Relaxed structures: HfZrTa2Se8

The amount of As in HfZrTa2Se8 was varied, by putting it in place of one Se atom (next to 2 Hf and 1 Ta) in cells of 24 and 12 atoms. In each cell the atoms and the lattice relaxed.

HfZrTa2Se8 (P2/m), relaxed in r2SCAN+D3(BJ) (VASP):
{"group": "P2/m", "cell": {"a": 6.28, "b": 3.605, "c": 12.442, "beta": 90.19}, "sites": [["Hf", "1h", 0.5, 0.5, 0.5], ["Se", "2m", 0.3271, 0, 0.6285], ["Se", "2m", 0.3423, 0, 0.1289], ["Se", "2n", 0.1608, 0.5, 0.372], ["Se", "2n", 0.1764, 0.5, 0.8696], ["Ta", "1c", 0, 0, 0.5], ["Ta", "1e", 0.5, 0.5, 0], ["Zr", "1a", 0, 0, 0]]}

HfZrTa2Se8 (P2/m), relaxed in rev-vdW-DF2 (VASP):
{"group": "P2/m", "cell": {"a": 6.251, "b": 3.592, "c": 12.39, "beta": 90.14}, "sites": [["Hf", "1h", 0.5, 0.5, 0.5], ["Se", "2m", 0.3271, 0, 0.6316], ["Se", "2m", 0.3418, 0, 0.1317], ["Se", "2n", 0.1608, 0.5, 0.369], ["Se", "2n", 0.1757, 0.5, 0.8668], ["Ta", "1c", 0, 0, 0.5], ["Ta", "1e", 0.5, 0.5, 0], ["Zr", "1a", 0, 0, 0]]}

As substituting for Se (next to 2 Hf and 1 Ta) in HfZrTa2Se8 (P2/m), 6.25% As, relaxed in r2SCAN+D3(BJ) (VASP):
24
Lattice="0 -7.2255 0 6.2975 -3.6128 0.0092 0.0181 3.6128 12.3732" pbc="T T T"
Ta 3.148 -5.423 0.018
Zr 0 -3.613 0.02
Zr 6.296 -3.613 0.023
Ta 3.148 -1.802 0.018
Se 4.142 -7.226 1.621
Se 1.12 -5.425 1.639
Se 4.143 -3.613 1.616
Se 1.12 -1.801 1.639
Se 5.281 -5.432 4.603
Se 2.065 -3.613 4.594
Se 5.281 -1.794 4.603
As 2.039 0 4.561
Ta 0.147 0 6.113
Ta 6.281 -7.226 6.17
Hf 3.152 -5.416 6.193
Hf 3.152 -1.81 6.193
Se 4.268 -7.226 7.784
Se 1.004 -5.42 7.766
Se 4.22 -3.613 7.761
Se 1.004 -1.805 7.766
Se 5.2 -5.417 10.779
Se 2.17 -3.613 10.791
Se 5.2 -1.809 10.779
Se 2.169 0 10.794

As substituting for Se (next to 2 Hf and 1 Ta) in HfZrTa2Se8 (P2/m), 6.25% As, relaxed in rev-vdW-DF2 (VASP):
24
Lattice="0 -7.1859 0 6.2575 -3.5929 0.0088 0.0172 3.5929 12.3253" pbc="T T T"
Ta 3.129 -5.393 0.02
Zr 0.002 -3.593 0.024
Ta 3.129 -1.793 0.02
Zr 0 0 0.014
Se 4.121 -3.593 1.649
Se 4.118 -7.186 1.656
Se 1.11 -5.397 1.673
Se 1.11 -1.789 1.673
Se 5.248 -5.405 4.543
Se 2.058 -3.593 4.532
Se 5.248 -1.781 4.543
As 2.019 0 4.485
Ta 0.127 0 6.101
Ta 6.234 -7.186 6.151
Hf 3.128 -5.387 6.161
Hf 3.128 -1.799 6.161
Se 4.24 -7.186 7.794
Se 1.002 -5.392 7.776
Se 4.196 -3.593 7.767
Se 1.002 -1.793 7.776
Se 5.174 -5.387 10.701
Se 2.155 -3.593 10.713
Se 5.174 -1.799 10.701
Se 2.153 0 10.716

As substituting for Se (next to 2 Hf and 1 Ta) in HfZrTa2Se8 (P2/m), 12.5% As, relaxed in r2SCAN+D3(BJ) (VASP):
12
Lattice="0 -3.6147 0 -6.3096 0 -0.0071 -0.014 0 -12.3272" pbc="T T T"
Ta -3.175 -1.807 -12.304
Zr -0.021 0 -12.291
Se -5.203 -1.807 -10.68
Se -2.184 0 -10.703
Se -1.052 -1.807 -7.756
As -4.274 0 -7.801
Ta -6.191 0 -6.286
Hf -3.16 -1.807 -6.152
Se -5.346 -1.807 -4.609
Se -2.071 0 -4.595
Se -1.121 -1.807 -1.582
Se -4.158 0 -1.573

As substituting for Se (next to 2 Hf and 1 Ta) in HfZrTa2Se8 (P2/m), 12.5% As, relaxed in rev-vdW-DF2 (VASP):
12
Lattice="0 -3.5941 0 -6.2671 0 -0.0098 -0.0193 0 -12.2617" pbc="T T T"
Ta -3.155 -1.797 -12.237
Zr -0.022 0 -12.221
Se -5.17 -1.797 -10.578
Se -2.167 0 -10.603
Se -1.053 -1.797 -7.762
As -4.259 0 -7.82
Ta -6.171 0 -6.241
Hf -3.142 -1.797 -6.135
Se -5.309 -1.797 -4.546
Se -2.064 0 -4.535
Se -1.1 -1.797 -1.611
Se -4.127 0 -1.603
